Monoclinic InAl2GaAsPSb2 from first principles

This crystal was modelled from InGa3As2Sb2 (Cm; itself made from GaSb by substitution) by replacing 50% of the As by P in an ordered pattern, then replacing 66.7% of the Ga by Al in an ordered pattern.

Structure relaxed by PBEsol in a DFT program. Relaxed separately: the machine-learned potential SevenNet-l3i5.

Computing times, on virtual CPUs of a shared Intel Xeon (Granite Rapids) server
Method | k-points | One run
PBEsol | 6×6×3 | 98 s on 1 CPU
SevenNet-l3i5 | n/a | under 1 s on 1 CPU
One run is the wall time to compute the 8-atom cell from scratch, at fixed geometry with those k-points, plus any analysis of its bands, orbitals and charges, which differs between methods.

The formation energy's elemental references include orthorhombic P.

The crystal is monoclinic (Cm). Its primitive cell in POSCAR format:
InAl2GaAsPSb2
1.0
6.9878 -2.1039 0.011
6.9878 2.1039 0.011
-1.2592 0 7.1605
Al Ga P As In Sb
2 1 1 1 1 2
Direct
0.0079 0.0079 0.0231
0.2563 0.2563 0.7342
0.4959 0.4959 0.4825
0.5536 0.5536 0.1898
0.3166 0.3166 0.4414
0.7394 0.7394 0.261
0.0634 0.0634 0.6838
0.8168 0.8168 0.9343

In has 2 As at 2.61, 1 P at 2.56 and 1 Sb at 2.77 Å; Ga has 1 As at 2.47, 1 P at 2.40 and 2 Sb at 2.64 Å.

Property | PBEsol | SevenNet-l3i5
Band gap (eV) | 0.57 | n/a
Formation energy (eV/atom) | −0.201 | −0.259
Volume per atom (Å³) | 26.32 | 27.42
Bulk modulus (GPa) | 60 | 54
Harmonic-mean electron mass (m_e) | 0.076 | n/a
Harmonic-mean hole mass (m_e) | 0.13 | n/a
Shear modulus (GPa) | 32 | 25

In PBEsol the gap is direct; the valence edge is mainly Sb p and As p.

At 0 K, PBEsol finds no imaginary vibration at the zone centre. Its PBEsol energy of mixing from InGa3AsPSb2 and InAl3AsPSb2 in the Cm structure is +4 meV/atom.